Computed properties of HfZr2Ti2N5 (Immm)

This crystal was derived from HfZr4N5 (Immm; itself made from ZrN by substitution) by replacing 50% of the Zr by Ti in an ordered pattern.

The geometry is from PBEsol (VASP, 520 eV cutoff) under symmetry constraints. Values from the machine-learned potential PET-MAD-S 1.6 follow a separate relaxation.

Computing times, on virtual CPUs of a shared server
Method | k-points | One run
PBEsol (VASP) | 10×10×10 | 2.7 min on 6 CPUs
r2SCAN+rVV10 (VASP) | 10×10×10 | 4.9 min on 8 CPUs
PET-MAD-S 1.6 | n/a | under 1 s on 1 CPU
One run is the wall time to compute the 10-atom cell from scratch, at fixed geometry with those k-points, plus any analysis of its bands, orbitals and charges, which differs between methods.

The density of states is a broadened average over interpolated bands, and can be 20% or more from the value at the Fermi level itself.

data_HfZr2Ti2N5
_symmetry_space_group_name_H-M 'Immm'
_symmetry_Int_Tables_number 71
_cell_length_a 3.12
_cell_length_b 4.426
_cell_length_c 15.651
_cell_angle_alpha 90
_cell_angle_beta 90
_cell_angle_gamma 90
loop_
_atom_site_label
_atom_site_fract_x
_atom_site_fract_y
_atom_site_fract_z
N1 0 0 0.0976
N2 0 0 0.3054
N3 0 0 0.5
Ti1 0 0.5 0.0987
Zr1 0.5 0 0.1992
Hf1 0.5 0 0

Property | Method and value
Formation energy (eV/atom) | PBEsol gives −1.919, PET-MAD-S 1.6 gives −1.930
Volume per atom (Å³) | PBEsol gives 10.81, PET-MAD-S 1.6 gives 11.10
Bulk modulus (GPa) | PET-MAD-S 1.6 gives 226
Density of states within 0.4 eV of E_F (states/eV per atom) | PBEsol gives 0.39

It has no band gap in PBEsol, and the states at the Fermi level are mainly Ti d and Zr d.

At 0 K, PET-MAD-S 1.6 finds no imaginary vibration in a supercell of 80 atoms. Its PBEsol energy of mixing from HfZr4N5 and HfTi4N5 in the Immm structure is +38 meV/atom.